Relaxed structures: Ca2HgGe

In Ca2HgGe, every Ge atom was replaced by Si or Pb. Each began in the structure of Ca2HgGe, and the atoms and the lattice relaxed within its symmetry.

Ca2HgGe (Fm-3m), relaxed in r2SCAN (our DFT code):
{"group": "Fm-3m", "cell": {"a": 7.388}, "sites": [["Ca", "8c", 0.25, 0.25, 0.25], ["Ge", "4b", 0, 0, 0.5], ["Hg", "4a", 0, 0, 0]]}

Ca2HgGe (Fm-3m), relaxed in PBEsol (Quantum ESPRESSO):
{"group": "Fm-3m", "cell": {"a": 7.31}, "sites": [["Ca", "8c", 0.25, 0.25, 0.25], ["Ge", "4b", 0, 0, 0.5], ["Hg", "4a", 0, 0, 0]]}

Ca2HgGe (Fm-3m), relaxed in LDA (GPAW):
{"group": "Fm-3m", "cell": {"a": 7.211}, "sites": [["Ca", "8c", 0.25, 0.25, 0.25], ["Ge", "4b", 0, 0, 0.5], ["Hg", "4a", 0, 0, 0]]}

Ca2HgGe (Fm-3m), relaxed in r2SCAN-L (VASP):
{"group": "Fm-3m", "cell": {"a": 7.394}, "sites": [["Ca", "8c", 0.25, 0.25, 0.25], ["Ge", "4b", 0, 0, 0.5], ["Hg", "4a", 0, 0, 0]]}

Ca2HgGe (Fm-3m), relaxed in TPSS (VASP):
{"group": "Fm-3m", "cell": {"a": 7.42}, "sites": [["Ca", "8c", 0.25, 0.25, 0.25], ["Ge", "4b", 0, 0, 0.5], ["Hg", "4a", 0, 0, 0]]}

Ca2HgGe (Fm-3m), relaxed in HSE06 (our DFT code):
{"group": "Fm-3m", "cell": {"a": 7.443}, "sites": [["Ca", "8c", 0.25, 0.25, 0.25], ["Ge", "4b", 0, 0, 0.5], ["Hg", "4a", 0, 0, 0]]}

Ca2HgGe (Fm-3m), relaxed in HISS+SOC (our DFT code):
{"group": "Fm-3m", "cell": {"a": 7.422}, "sites": [["Ca", "8c", 0.25, 0.25, 0.25], ["Ge", "4b", 0, 0, 0.5], ["Hg", "4a", 0, 0, 0]]}

Ca2HgSi (Fm-3m), relaxed in PBEsol (Quantum ESPRESSO):
{"group": "Fm-3m", "cell": {"a": 7.27}, "sites": [["Ca", "8c", 0.25, 0.25, 0.25], ["Hg", "4a", 0, 0, 0], ["Si", "4b", 0, 0, 0.5]]}

Ca2HgSi (Fm-3m), relaxed in LDA (GPAW):
{"group": "Fm-3m", "cell": {"a": 7.175}, "sites": [["Ca", "8c", 0.25, 0.25, 0.25], ["Hg", "4a", 0, 0, 0], ["Si", "4b", 0, 0, 0.5]]}

Ca2HgSi (Fm-3m), relaxed in r2SCAN-L (VASP):
{"group": "Fm-3m", "cell": {"a": 7.358}, "sites": [["Ca", "8c", 0.25, 0.25, 0.25], ["Hg", "4a", 0, 0, 0], ["Si", "4b", 0, 0, 0.5]]}

Ca2HgSi (Fm-3m), relaxed in TPSS (VASP):
{"group": "Fm-3m", "cell": {"a": 7.38}, "sites": [["Ca", "8c", 0.25, 0.25, 0.25], ["Hg", "4a", 0, 0, 0], ["Si", "4b", 0, 0, 0.5]]}

Ca2HgSi (Fm-3m), relaxed in HSE06 (our DFT code):
{"group": "Fm-3m", "cell": {"a": 7.4}, "sites": [["Ca", "8c", 0.25, 0.25, 0.25], ["Hg", "4a", 0, 0, 0], ["Si", "4b", 0, 0, 0.5]]}

Ca2HgSi (Fm-3m), relaxed in HISS+SOC (our DFT code):
{"group": "Fm-3m", "cell": {"a": 7.381}, "sites": [["Ca", "8c", 0.25, 0.25, 0.25], ["Hg", "4a", 0, 0, 0], ["Si", "4b", 0, 0, 0.5]]}

Ca2HgPb (Fm-3m), relaxed in r2SCAN (our DFT code):
{"group": "Fm-3m", "cell": {"a": 7.689}, "sites": [["Ca", "8c", 0.25, 0.25, 0.25], ["Hg", "4a", 0, 0, 0], ["Pb", "4b", 0, 0, 0.5]]}

Ca2HgPb (Fm-3m), relaxed in PBEsol (Quantum ESPRESSO):
{"group": "Fm-3m", "cell": {"a": 7.601}, "sites": [["Ca", "8c", 0.25, 0.25, 0.25], ["Hg", "4a", 0, 0, 0], ["Pb", "4b", 0, 0, 0.5]]}

Ca2HgPb (Fm-3m), relaxed in r2SCAN-L (VASP):
{"group": "Fm-3m", "cell": {"a": 7.703}, "sites": [["Ca", "8c", 0.25, 0.25, 0.25], ["Hg", "4a", 0, 0, 0], ["Pb", "4b", 0, 0, 0.5]]}

Ca2HgPb (Fm-3m), relaxed in TPSS (VASP):
{"group": "Fm-3m", "cell": {"a": 7.715}, "sites": [["Ca", "8c", 0.25, 0.25, 0.25], ["Hg", "4a", 0, 0, 0], ["Pb", "4b", 0, 0, 0.5]]}

Ca2HgPb (Fm-3m), relaxed in HSE06 (our DFT code):
{"group": "Fm-3m", "cell": {"a": 7.744}, "sites": [["Ca", "8c", 0.25, 0.25, 0.25], ["Hg", "4a", 0, 0, 0], ["Pb", "4b", 0, 0, 0.5]]}

Ca2HgPb (Fm-3m), relaxed in HISS+SOC (our DFT code):
{"group": "Fm-3m", "cell": {"a": 7.712}, "sites": [["Ca", "8c", 0.25, 0.25, 0.25], ["Hg", "4a", 0, 0, 0], ["Pb", "4b", 0, 0, 0.5]]}

Ca2HgPb (Fm-3m), relaxed in LDA (SIESTA):
{"group": "Fm-3m", "cell": {"a": 7.442}, "sites": [["Ca", "8c", 0.25, 0.25, 0.25], ["Hg", "4a", 0, 0, 0], ["Pb", "4b", 0, 0, 0.5]]}

Ca2HgPb (Fm-3m), held on the lattice of Ca2HgGe, relaxed in r2SCAN (our DFT code):
{"group": "Fm-3m", "cell": {"a": 7.389}, "sites": [["Ca", "8c", 0.25, 0.25, 0.25], ["Hg", "4a", 0, 0, 0], ["Pb", "4b", 0, 0, 0.5]]}

Ca2HgPb (Fm-3m), held on the lattice of Ca2HgGe, relaxed in PBEsol (Quantum ESPRESSO):
{"group": "Fm-3m", "cell": {"a": 7.312}, "sites": [["Ca", "8c", 0.25, 0.25, 0.25], ["Hg", "4a", 0, 0, 0], ["Pb", "4b", 0, 0, 0.5]]}

Ca2HgPb (Fm-3m), held on the lattice of Ca2HgGe, relaxed in r2SCAN-L (VASP):
{"group": "Fm-3m", "cell": {"a": 7.395}, "sites": [["Ca", "8c", 0.25, 0.25, 0.25], ["Hg", "4a", 0, 0, 0], ["Pb", "4b", 0, 0, 0.5]]}

Ca2HgPb (Fm-3m), held on the lattice of Ca2HgGe, relaxed in TPSS (VASP):
{"group": "Fm-3m", "cell": {"a": 7.422}, "sites": [["Ca", "8c", 0.25, 0.25, 0.25], ["Hg", "4a", 0, 0, 0], ["Pb", "4b", 0, 0, 0.5]]}

Ca2HgPb (Fm-3m), held on the lattice of Ca2HgGe, relaxed in HSE06 (our DFT code):
{"group": "Fm-3m", "cell": {"a": 7.445}, "sites": [["Ca", "8c", 0.25, 0.25, 0.25], ["Hg", "4a", 0, 0, 0], ["Pb", "4b", 0, 0, 0.5]]}

Ca2HgPb (Fm-3m), held on the lattice of Ca2HgGe, relaxed in HISS+SOC (our DFT code):
{"group": "Fm-3m", "cell": {"a": 7.421}, "sites": [["Ca", "8c", 0.25, 0.25, 0.25], ["Hg", "4a", 0, 0, 0], ["Pb", "4b", 0, 0, 0.5]]}

Ca2HgPb (Fm-3m), held on the lattice of Ca2HgGe, relaxed in LDA (SIESTA):
{"group": "Fm-3m", "cell": {"a": 7.196}, "sites": [["Ca", "8c", 0.25, 0.25, 0.25], ["Hg", "4a", 0, 0, 0], ["Pb", "4b", 0, 0, 0.5]]}
